Computed properties of Ti2Ru3RhAl2 (I-4m2)

The starting structure is that of RuAl (Pm-3m), with 1/2 of the Al replaced by Ti and 1/4 of the Ru replaced by Rh in one ordered arrangement.

How was it computed?
Structure relaxed by r2SCAN in a DFT program. Relaxed separately: the hybrid HSE06 and PBEsol.

Computing times, on virtual CPUs of a shared AMD EPYC server
Method | k-points | One run
r2SCAN | 9×9×9 | 98 s on 1 CPU
PBEsol | 9×9×9 | 67 s on 1 CPU
r2SCAN+SOC | 9×9×9 | 1.9 min on 2 CPUs
HSE06 | 7×7×7 | 1.9 min on 6 CPUs
PBEsol+DMFT (w2dynamics) | 10×10×10 | not given
One run is the wall time to compute the 8-atom cell from scratch, at fixed geometry with those k-points, plus any analysis of its bands, orbitals and charges, which differs between methods. DMFT's k-points and times are for primitive cells, which can have fewer atoms, and one run covers its bands and all the iterations of its loop.

The resistivity is only the part that phonons cause in a perfect, ordered crystal, by the Boltzmann equation with harmonic phonons and no thermal expansion. In tests, half of 74 compounds measured 1.1 to 2 times r2SCAN's value, or 1.2 to 2.1 times PBEsol's, in part from their defects. A quarter measured more, carbides often several times as much, and a few about a third less than was computed. The mean over directions is the inverse of the mean conductivity, and is near a polycrystal's value. HSE06 tends to make a metal's bands too wide and its moments too large, so a GGA is often nearer to measurement.

Where are the atoms?
The crystal is tetragonal, I-4m2 (No. 119), with a = 4.270 Å, c = 12.126 Å. Its sites are Al 4e (0, 0, 0.1227); Ti 4e (0, 0, 0.3752); Ru 4f (1/2, 0, 0), 2d (1/2, 0, 1/4); Rh 2c (0, 1/2, 1/4).

What is known of its stability?
At 0 K, r2SCAN finds no imaginary vibration in a supercell of 216 atoms.

What does the calculation predict?
Method | Formation energy (eV/atom) | Volume per atom (Å³) | Resistivity from phonons at 300 K (mean over directions), in μΩ cm | Bulk modulus (GPa)
r2SCAN | −0.945 | 13.82 | 17.7 | n/a
HSE06 | −1.109 | 13.66 | n/a | n/a
PBEsol | −0.849 | 13.64 | 17.3 | 227

It has no band gap in r2SCAN, and the states at the Fermi level are mainly Ru d and Ti d. It has none in HSE06 either. Dynamical mean-field theory (PBEsol+DMFT in w2dynamics; U = 4.5 eV and J = 0.67 eV on Rh d; U = 4.7 eV and J = 0.62 eV on Ru d; U = 3.7 eV and J = 0.57 eV on Ti d) describes the paramagnet at 600 K. Such results depend on U and J. The paramagnet is a Fermi liquid. It has a mass enhancement of 1.1 and no large unscreened d moment.